Relaxed structures: TiCu

Biaxial strain was applied to TiCu in the (001) plane. Positive strain is tensile. The atoms and the rest of the lattice relaxed, so that the only stress is the imposed one.

TiCu (P4/nmm), relaxed in LDA (VASP):
{"group": "P4/nmm", "origin": 2, "cell": {"a": 3.043, "c": 5.78}, "sites": [["Cu", "2c", 0.25, 0.25, 0.8907], ["Ti", "2c", 0.25, 0.25, 0.3549]]}

TiCu (P4/nmm), -1.5% biaxial strain in the (001) plane, relaxed in LDA (VASP):
{"group": "P4/nmm", "origin": 2, "cell": {"a": 2.997, "c": 5.888}, "sites": [["Cu", "2c", 0.25, 0.25, 0.8919], ["Ti", "2c", 0.25, 0.25, 0.3554]]}

TiCu (P4/nmm), -3% biaxial strain in the (001) plane, relaxed in LDA (VASP):
{"group": "P4/nmm", "origin": 2, "cell": {"a": 2.951, "c": 6.018}, "sites": [["Cu", "2c", 0.25, 0.25, 0.8928], ["Ti", "2c", 0.25, 0.25, 0.3559]]}

TiCu (P4/nmm), -4.5% biaxial strain in the (001) plane, relaxed in LDA (VASP):
{"group": "P4/nmm", "origin": 2, "cell": {"a": 2.906, "c": 6.177}, "sites": [["Cu", "2c", 0.25, 0.25, 0.8937], ["Ti", "2c", 0.25, 0.25, 0.3563]]}

TiCu (P4/nmm), -4.5% biaxial strain in the (001) plane, other dimensions held, relaxed in LDA (VASP):
{"group": "P4/nmm", "origin": 2, "cell": {"a": 2.906, "c": 5.78}, "sites": [["Cu", "2c", 0.25, 0.25, 0.8915], ["Ti", "2c", 0.25, 0.25, 0.3565]]}
